Relaxed structures: TaNbMo2Al12

A uniaxial stress strained TaNbMo2Al12 along [100]. Positive strain is tensile. Indices refer to the conventional cell of the ordered crystal (Pmmm). On the tetragonal axes of the simpler crystal in which Nb and Ta aren't told apart, [100] is of the type <100>. The atoms and the rest of the lattice relaxed, so that the only stress is the imposed one.

TaNbMo2Al12 (Pmmm), -1.2% uniaxial strain along [100], relaxed in r2SCAN (VASP):
{"group": "Pmmm", "cell": {"a": 3.746, "b": 7.712, "c": 8.423}, "sites": [["Al", "1b", 0.5, 0, 0], ["Al", "1f", 0.5, 0.5, 0], ["Al", "2n", 0, 0.2509, 0.5], ["Al", "2q", 0, 0, 0.2502], ["Al", "2r", 0, 0.5, 0.2445], ["Al", "4v", 0.5, 0.2487, 0.2467], ["Mo", "2m", 0, 0.2373, 0], ["Nb", "1h", 0.5, 0.5, 0.5], ["Ta", "1d", 0.5, 0, 0.5]]}

TaNbMo2Al12 (Pmmm), -1.2% uniaxial strain along [100], relaxed in PBEsol (VASP):
{"group": "Pmmm", "cell": {"a": 3.749, "b": 7.694, "c": 8.422}, "sites": [["Al", "1b", 0.5, 0, 0], ["Al", "1f", 0.5, 0.5, 0], ["Al", "2n", 0, 0.251, 0.5], ["Al", "2q", 0, 0, 0.2497], ["Al", "2r", 0, 0.5, 0.2445], ["Al", "4v", 0.5, 0.2489, 0.2465], ["Mo", "2m", 0, 0.2389, 0], ["Nb", "1h", 0.5, 0.5, 0.5], ["Ta", "1d", 0.5, 0, 0.5]]}

TaNbMo2Al12 (Pmmm), -2.4% uniaxial strain along [100], relaxed in r2SCAN (VASP):
{"group": "Pmmm", "cell": {"a": 3.701, "b": 7.763, "c": 8.435}, "sites": [["Al", "1b", 0.5, 0, 0], ["Al", "1f", 0.5, 0.5, 0], ["Al", "2n", 0, 0.2509, 0.5], ["Al", "2q", 0, 0, 0.2506], ["Al", "2r", 0, 0.5, 0.2448], ["Al", "4v", 0.5, 0.2487, 0.2462], ["Mo", "2m", 0, 0.2368, 0], ["Nb", "1h", 0.5, 0.5, 0.5], ["Ta", "1d", 0.5, 0, 0.5]]}

TaNbMo2Al12 (Pmmm), -2.4% uniaxial strain along [100], relaxed in PBEsol (VASP):
{"group": "Pmmm", "cell": {"a": 3.703, "b": 7.749, "c": 8.435}, "sites": [["Al", "1b", 0.5, 0, 0], ["Al", "1f", 0.5, 0.5, 0], ["Al", "2n", 0, 0.251, 0.5], ["Al", "2q", 0, 0, 0.2503], ["Al", "2r", 0, 0.5, 0.2448], ["Al", "4v", 0.5, 0.2488, 0.2462], ["Mo", "2m", 0, 0.2379, 0], ["Nb", "1h", 0.5, 0.5, 0.5], ["Ta", "1d", 0.5, 0, 0.5]]}

TaNbMo2Al12 (Pmmm), -3.6% uniaxial strain along [100], relaxed in r2SCAN (VASP):
{"group": "Pmmm", "cell": {"a": 3.655, "b": 7.816, "c": 8.449}, "sites": [["Al", "1b", 0.5, 0, 0], ["Al", "1f", 0.5, 0.5, 0], ["Al", "2n", 0, 0.251, 0.5], ["Al", "2q", 0, 0, 0.251], ["Al", "2r", 0, 0.5, 0.245], ["Al", "4v", 0.5, 0.2486, 0.2456], ["Mo", "2m", 0, 0.2363, 0], ["Nb", "1h", 0.5, 0.5, 0.5], ["Ta", "1d", 0.5, 0, 0.5]]}

TaNbMo2Al12 (Pmmm), -3.6% uniaxial strain along [100], relaxed in PBEsol (VASP):
{"group": "Pmmm", "cell": {"a": 3.658, "b": 7.803, "c": 8.449}, "sites": [["Al", "1b", 0.5, 0, 0], ["Al", "1f", 0.5, 0.5, 0], ["Al", "2n", 0, 0.251, 0.5], ["Al", "2q", 0, 0, 0.2506], ["Al", "2r", 0, 0.5, 0.2452], ["Al", "4v", 0.5, 0.2489, 0.2457], ["Mo", "2m", 0, 0.2378, 0], ["Nb", "1h", 0.5, 0.5, 0.5], ["Ta", "1d", 0.5, 0, 0.5]]}

TaNbMo2Al12 (Pmmm), -3.6% uniaxial strain along [100], other dimensions held, relaxed in r2SCAN (VASP):
{"group": "Pmmm", "cell": {"a": 3.655, "b": 7.658, "c": 8.414}, "sites": [["Al", "1b", 0.5, 0, 0], ["Al", "1f", 0.5, 0.5, 0], ["Al", "2n", 0, 0.251, 0.5], ["Al", "2q", 0, 0, 0.2507], ["Al", "2r", 0, 0.5, 0.2453], ["Al", "4v", 0.5, 0.2488, 0.2465], ["Mo", "2m", 0, 0.238, 0], ["Nb", "1h", 0.5, 0.5, 0.5], ["Ta", "1d", 0.5, 0, 0.5]]}

TaNbMo2Al12 (Pmmm), -3.6% uniaxial strain along [100], other dimensions held, relaxed in PBEsol (VASP):
{"group": "Pmmm", "cell": {"a": 3.658, "b": 7.639, "c": 8.41}, "sites": [["Al", "1b", 0.5, 0, 0], ["Al", "1f", 0.5, 0.5, 0], ["Al", "2n", 0, 0.2511, 0.5], ["Al", "2q", 0, 0, 0.2503], ["Al", "2r", 0, 0.5, 0.2453], ["Al", "4v", 0.5, 0.249, 0.2466], ["Mo", "2m", 0, 0.2391, 0], ["Nb", "1h", 0.5, 0.5, 0.5], ["Ta", "1d", 0.5, 0, 0.5]]}
